Ti4CoIrNi2Si4 (Pm)

This crystal was built from Ti2RuNiSi2 (P21/m; itself made from TiNiSi by substitution) by replacing Ru by Ir, then replacing 50% of the Ir by Co in an ordered pattern.

PBE: plane-wave DFT, gave the structure
MACE-MPA-0: machine-learned potential, relaxed for itself
r2SCAN: meta-GGA DFT, relaxed for itself

Computing times, on virtual CPUs of a shared Intel Xeon (Granite Rapids) server
Method | k-points | One run
PBE | 5×8×4 | 3.4 min on 1 CPU
r2SCAN | 5×8×4 | 2 min on 1 CPU
MACE-MPA-0 | n/a | under 1 s on 1 CPU
One run is the wall time to compute the 12-atom cell from scratch, at fixed geometry with those k-points, plus any analysis of its bands, orbitals and charges, which differs between methods.

The density of states is a broadened average over interpolated bands, and can be 20% or more from the value at the Fermi level itself. The properties listed below are for a state with no moment on Co or Ni.

The crystal is monoclinic (Pm). Its primitive cell in fractional coordinates:
a, b, c = 6.189, 3.711, 7.09 Å; α, β, γ = 90°, 89.67°, 90°
Si 0.2312 0.75 0.3673
Si 0.7649 0.25 0.6207
Si 0.731 0.75 0.1231
Si 0.2723 0.25 0.8876
Ti 0.9784 0.75 0.8205
Ti 0.015 0.25 0.1833
Ti 0.4755 0.75 0.6781
Ti 0.529 0.25 0.3197
Ni 0.359 0.75 0.06
Ni 0.645 0.25 0.9399
Co 0.8498 0.75 0.4368
Ir 0.1488 0.25 0.563

At 0 K, MACE-MPA-0 finds no imaginary vibration in a supercell of 48 atoms.

Property | Method and value
Formation energy (eV/atom) | PBE gives −0.864, MACE-MPA-0 gives −0.882, r2SCAN gives −0.880
Volume per atom (Å³) | PBE gives 13.57, MACE-MPA-0 gives 13.60, r2SCAN gives 13.32
Bulk modulus (GPa) | MACE-MPA-0 gives 171
Density of states within 0.4 eV of E_F (states/eV per atom) | PBE gives 0.71, r2SCAN gives 0.64

It has no band gap in PBE.